Relaxed structures: TiSi3O8

In TiSi3O8 at 9 GPa, every Ti atom was replaced by Ge, Zr or Hf. Each began in the structure of TiSi3O8, and the atoms and the lattice relaxed at 9 GPa within its symmetry.

ZrSi3O8 (C2), at 9 GPa, relaxed in PBEsol (VASP):
{"group": "C2", "cell": {"a": 6.965, "b": 5.224, "c": 6.298, "beta": 91.66}, "sites": [["O", "4c", 0.0037, 0.76, 0.2065], ["O", "4c", 0.0144, 0.22, 0.7715], ["O", "4c", 0.2109, 0.5517, 0.5387], ["O", "4c", 0.2401, 0.0029, 0.0181], ["Si", "2a", 0, 0.0016, 0], ["Si", "4c", 0.1257, 0.495, 0.7734], ["Zr", "2b", 0, 0.939, 0.5]]}
